Relaxed structures: NbWSe3Te

One point defect at a time was put into NbWSe3Te: Se vacancy (site 1 of 3); Nb vacancy; Te vacancy. The perfect cell has 24 atoms. Its lattice was held, and the atoms relaxed.

A neutral Se vacancy (site 1 of 3) in NbWSe3Te (P3m1), 24-atom cell, relaxed in rev-vdW-DF2 (VASP):
{"group": "P3m1", "cell": {"a": 6.871, "c": 13.109}, "sites": [["Nb", "1c", "2/3", "1/3", 0.7501], ["Nb", "3d", 0.185, 0.3699, 0.7509], ["Se", "1a", 0, 0, 0.6555], ["Se", "1c", "2/3", "1/3", 0.1163], ["Se", "3d", 0.1669, 0.3339, 0.1158], ["Se", "3d", 0.5, 0.0001, 0.6178], ["Se", "3d", 0.5021, 0.0042, 0.8835], ["Te", "1c", "2/3", "1/3", 0.3823], ["Te", "3d", 0.166, 0.3319, 0.3826], ["W", "1a", 0, 0, 0.239], ["W", "3d", 0.0003, 0.5002, 0.2399]]}

A neutral Te vacancy in NbWSe3Te (P3m1), 24-atom cell, relaxed in rev-vdW-DF2 (VASP):
{"group": "P3m1", "cell": {"a": 6.871, "c": 13.109}, "sites": [["Nb", "1a", 0, 0, 0.7529], ["Nb", "3d", 0.5001, 0.0002, 0.7533], ["Se", "1a", 0, 0, 0.1075], ["Se", "1b", "1/3", "2/3", 0.6246], ["Se", "1b", "1/3", "2/3", 0.882], ["Se", "3d", 0.3331, 0.1666, 0.8817], ["Se", "3d", 0.3336, 0.1668, 0.6242], ["Se", "3d", 0.5045, 0.009, 0.1203], ["Te", "3d", 0.0015, 0.5007, 0.3822], ["W", "1b", "1/3", "2/3", 0.2389], ["W", "3d", 0.3079, 0.154, 0.2406]]}
